Relaxed structures: Si2C

One point defect at a time was put into Si2C: Si vacancy (next to 2 C); Si vacancy (next to 4 C). The perfect cell has 54 atoms. Its lattice was held, and the atoms relaxed.

A neutral Si vacancy (next to 2 C) in Si2C (I-4m2), 54-atom cell, relaxed in r2SCAN (doubtful: the result may have an error that comes from the set-up or the analysis):
{"group": "Imm2", "cell": {"a": 9.903, "b": 9.903, "c": 14.362}, "sites": [["C", "2a", 0, 0, 0.4864], ["C", "2a", 0, 0, 0.8488], ["C", "4c", 0.1659, 0.5, 0.3467], ["C", "4c", 0.1685, 0.5, 0.9895], ["C", "4d", 0, 0.316, 0.4806], ["C", "4d", 0, 0.333, 0.8497], ["C", "8e", 0.1701, 0.1639, 0.3428], ["C", "8e", 0.1702, 0.1662, 0.9892], ["Si", "2a", 0, 0, 0.1631], ["Si", "2b", 0, 0.5, 0.2762], ["Si", "2b", 0, 0.5, 0.9199], ["Si", "4c", 0.1184, 0.5, 0.6579], ["Si", "4c", 0.1669, 0, 0.4152], ["Si", "4c", 0.1673, 0, 0.7763], ["Si", "4c", 0.1864, 0, 0.0621], ["Si", "4d", 0, 0.1641, 0.2747], ["Si", "4d", 0, 0.1656, 0.5535], ["Si", "4d", 0, 0.1659, 0.9202], ["Si", "4d", 0, 0.3331, 0.1672], ["Si", "8e", 0.1611, 0.3316, 0.418], ["Si", "8e", 0.1613, 0.168, 0.6688], ["Si", "8e", 0.1621, 0.3413, 0.7728], ["Si", "8e", 0.1701, 0.3324, 0.0609]]}

A neutral Si vacancy (next to 2 C) in Si2C (I-4m2), 54-atom cell, relaxed in PBEsol (doubtful: the result may have an error that comes from the set-up or the analysis):
{"group": "Imm2", "cell": {"a": 9.728, "b": 9.728, "c": 14.665}, "sites": [["C", "2a", 0, 0, 0.4884], ["C", "2a", 0, 0, 0.8476], ["C", "4c", 0.1668, 0.5, 0.3454], ["C", "4c", 0.1687, 0.5, 0.9905], ["C", "4d", 0, 0.3217, 0.482], ["C", "4d", 0, 0.3343, 0.8494], ["C", "8e", 0.1695, 0.1658, 0.9885], ["C", "8e", 0.1695, 0.1638, 0.3439], ["Si", "2a", 0, 0, 0.1633], ["Si", "2b", 0, 0.5, 0.2759], ["Si", "2b", 0, 0.5, 0.9211], ["Si", "4c", 0.1188, 0.5, 0.6547], ["Si", "4c", 0.1663, 0, 0.417], ["Si", "4c", 0.1665, 0, 0.7759], ["Si", "4c", 0.1848, 0, 0.0606], ["Si", "4d", 0, 0.1638, 0.276], ["Si", "4d", 0, 0.1662, 0.9195], ["Si", "4d", 0, 0.1685, 0.5532], ["Si", "4d", 0, 0.3319, 0.1671], ["Si", "8e", 0.1609, 0.1712, 0.6687], ["Si", "8e", 0.1618, 0.3326, 0.4175], ["Si", "8e", 0.1631, 0.3447, 0.7748], ["Si", "8e", 0.1699, 0.3316, 0.0599]]}

A neutral Si vacancy (next to 2 C) in Si2C (I-4m2), 54-atom cell, relaxed in r2SCAN+rVV10 (doubtful: the result may have an error that comes from the set-up or the analysis):
{"group": "Imm2", "cell": {"a": 9.88, "b": 9.88, "c": 14.37}, "sites": [["C", "2a", 0, 0, 0.4866], ["C", "2a", 0, 0, 0.8488], ["C", "4c", 0.1659, 0.5, 0.3467], ["C", "4c", 0.1685, 0.5, 0.9895], ["C", "4d", 0, 0.3168, 0.481], ["C", "4d", 0, 0.3331, 0.8496], ["C", "8e", 0.17, 0.1639, 0.3429], ["C", "8e", 0.1701, 0.1662, 0.9891], ["Si", "2a", 0, 0, 0.163], ["Si", "2b", 0, 0.5, 0.2763], ["Si", "2b", 0, 0.5, 0.9199], ["Si", "4c", 0.1185, 0.5, 0.6576], ["Si", "4c", 0.1668, 0, 0.4153], ["Si", "4c", 0.1673, 0, 0.7763], ["Si", "4c", 0.1864, 0, 0.062], ["Si", "4d", 0, 0.1641, 0.2748], ["Si", "4d", 0, 0.1658, 0.5537], ["Si", "4d", 0, 0.166, 0.9201], ["Si", "4d", 0, 0.3331, 0.1671], ["Si", "8e", 0.1611, 0.3318, 0.418], ["Si", "8e", 0.1614, 0.1681, 0.6689], ["Si", "8e", 0.1623, 0.3416, 0.7728], ["Si", "8e", 0.1702, 0.3324, 0.0608]]}

A neutral Si vacancy (next to 4 C) in Si2C (I-4m2), 54-atom cell, relaxed in r2SCAN:
{"group": "I-4m2", "cell": {"a": 9.903, "c": 14.362}, "sites": [["C", "4f", 0, 0.5, 0.0733], ["C", "8i", 0, 0.1661, 0.4285], ["C", "8i", 0, 0.1893, 0.078], ["C", "16j", 0.1651, 0.333, 0.5699], ["Si", "2d", 0, 0.5, 0.75], ["Si", "4e", 0, 0, 0.3561], ["Si", "8g", 0.1663, 0.1663, 0.5], ["Si", "8h", 0.1736, 0.3264, 0.25], ["Si", "8i", 0, 0.1667, 0.7523], ["Si", "8i", 0, 0.3321, 0.6428], ["Si", "8i", 0, 0.3332, 0.3553], ["Si", "8i", 0, 0.3355, 0.0026], ["Si", "16j", 0.1625, 0.1648, 0.1358]]}

A neutral Si vacancy (next to 4 C) in Si2C (I-4m2), 54-atom cell, relaxed in PBEsol:
{"group": "I-4m2", "cell": {"a": 9.728, "c": 14.665}, "sites": [["C", "4f", 0, 0.5, 0.0744], ["C", "8i", 0, 0.1665, 0.4284], ["C", "8i", 0, 0.1853, 0.0772], ["C", "16j", 0.1652, 0.3337, 0.5695], ["Si", "2d", 0, 0.5, 0.75], ["Si", "4e", 0, 0, 0.3581], ["Si", "8g", 0.1662, 0.1662, 0.5], ["Si", "8h", 0.1758, 0.3242, 0.25], ["Si", "8i", 0, 0.1674, 0.7518], ["Si", "8i", 0, 0.3323, 0.6402], ["Si", "8i", 0, 0.3328, 0.3552], ["Si", "8i", 0, 0.3347, 0.0033], ["Si", "16j", 0.1633, 0.1639, 0.1348]]}

A neutral Si vacancy (next to 4 C) in Si2C (I-4m2), 54-atom cell, relaxed in r2SCAN+rVV10:
{"group": "I-4m2", "cell": {"a": 9.88, "c": 14.37}, "sites": [["C", "4f", 0, 0.5, 0.0735], ["C", "8i", 0, 0.1661, 0.4284], ["C", "8i", 0, 0.1885, 0.0775], ["C", "16j", 0.165, 0.3331, 0.5699], ["Si", "2d", 0, 0.5, 0.75], ["Si", "4e", 0, 0, 0.3562], ["Si", "8g", 0.1663, 0.1663, 0.5], ["Si", "8h", 0.1739, 0.3261, 0.25], ["Si", "8i", 0, 0.1668, 0.7525], ["Si", "8i", 0, 0.332, 0.6425], ["Si", "8i", 0, 0.3331, 0.3552], ["Si", "8i", 0, 0.3354, 0.0027], ["Si", "16j", 0.1625, 0.1647, 0.1355]]}
